Crystal record: Ge5Si (P2/m)

The starting structure is that of Ge (Fd-3m), with 1/6 of the Ge replaced by Si in one ordered arrangement.

How was it computed?
PBEsol: plane-wave DFT (GPAW), gave the structure
HSE06: hybrid DFT (VASP), at the PBEsol geometry
SevenNet-l3i5: machine-learned potential, relaxed for itself

Computing times, on virtual CPUs of a shared server
Method | k-points | One run
PBEsol (GPAW) | 5×8×4 | 3.1 min on 4 CPUs
HSE06 (VASP) | 3×5×2 | not given
SevenNet-l3i5 | n/a | under 1 s on 1 CPU
One run is the wall time to compute the 12-atom cell from scratch, at fixed geometry with those k-points, plus any analysis of its bands, orbitals and charges, which differs between methods.

The HSE06 k-mesh misses a band edge, which was reached by a step of 0.54 eV along the PBEsol bands.

Where are the atoms?
data_Ge5Si
_symmetry_space_group_name_H-M 'P2/m'
_symmetry_Int_Tables_number 10
_cell_length_a 6.906
_cell_length_b 3.99
_cell_length_c 9.769
_cell_angle_alpha 90
_cell_angle_beta 90.02
_cell_angle_gamma 90
loop_
_atom_site_label
_atom_site_fract_x
_atom_site_fract_y
_atom_site_fract_z
Si1 0.666 0 0.2071
Ge1 0.0034 0 0.8738
Ge2 0.1674 0.5 0.2096
Ge3 0.5036 0.5 0.126
Ge4 0.3344 0 0.546
Ge5 0.1677 0.5 0.4605

Si has 4 Ge at 2.41 to 2.42 Å.

What is known of its stability?
At 0 K, SevenNet-l3i5 finds no imaginary vibration in a supercell of 48 atoms.

What does the calculation predict?
Band gap (eV): PBEsol gives 0.17, HSE06 gives 0.83
Formation energy (eV/atom): PBEsol gives 0.010, SevenNet-l3i5 gives 0.000
Volume per atom (Å³): PBEsol gives 22.43, SevenNet-l3i5 gives 23.10
Bulk modulus (GPa): SevenNet-l3i5 gives 69